Trigonal Pb4HgSe5 from first principles

Pb4HgSe5 was built from Pb4CdSe5 (R-3m) by replacing Cd by Hg.

Method
Structure relaxed by HSE06 in the program VASP. Relaxed separately: r2SCAN (VASP).

Computing times, on virtual CPUs of a shared AMD EPYC server
Method | k-points | One run
HSE06 (VASP) | 3×3×3 | 8.1 min on 16 CPUs
r2SCAN (VASP) | 7×7×7 | 4.2 min on 12 CPUs
rSCAN (VASP) | 7×7×7 | 15 min on 2 CPUs
TASK (VASP) | 7×7×7 | 5.1 min on 4 CPUs
One run is the wall time to compute the 10-atom cell from scratch, at fixed geometry with those k-points, plus any analysis of its bands, orbitals and charges, which differs between methods. Semilocal runs correct the energies, forces and stresses of HSE06 (VASP) for a coarse k-mesh, and a single run's time leaves them out.

A machine-learned potential finds that this structure, once disturbed, distorts and gains at least 22 meV per atom. Spin-orbit coupling is left out of the properties listed below, though the crystal holds Hg and Pb. The HSE06 k-mesh is coarse, which can put its gap about 0.1 eV off.

Structure
The crystal is trigonal (R-3m). Its primitive cell in JSON:
{"lattice_angstrom": [[2.1546, 3.7318, 0.0], [-2.1546, 3.7318, 0.0], [0.0, -2.4879, 17.4351]], "species": ["Se", "Se", "Se", "Se", "Se", "Hg", "Pb", "Pb", "Pb", "Pb"], "fractional": [[0.5, 0.5, 0.5], [0.0979, 0.0979, 0.2938], [0.9021, 0.9021, 0.7062], [0.3041, 0.3041, 0.9123], [0.6959, 0.6959, 0.0877], [0.0, 0.0, 0.0], [0.2012, 0.2012, 0.6035], [0.7988, 0.7988, 0.3965], [0.3968, 0.3968, 0.1903], [0.6032, 0.6032, 0.8097]]}

Properties
Method | Band gap (eV) | Formation energy (eV/atom) | Volume per atom (Å³) | Harmonic-mean hole mass (m_e)
HSE06 | 0.84 | −0.503 | 28.04 | n/a
r2SCAN | 0.64 | −0.555 | 28.24 | 0.34

In HSE06 the gap is direct; the valence edge is mainly Se p and Pb s; the conduction edge is mainly Pb p and Se s. PBEsol in the program VASP disagrees on the band gap, giving 0.29 eV. The tight-binding model GFN1-xTB disagrees on the volume per atom, giving 25.38 Å³.

Stability
At 0 K, the machine-learned potential PET-MAD-S 1.6 finds it unstable against strain.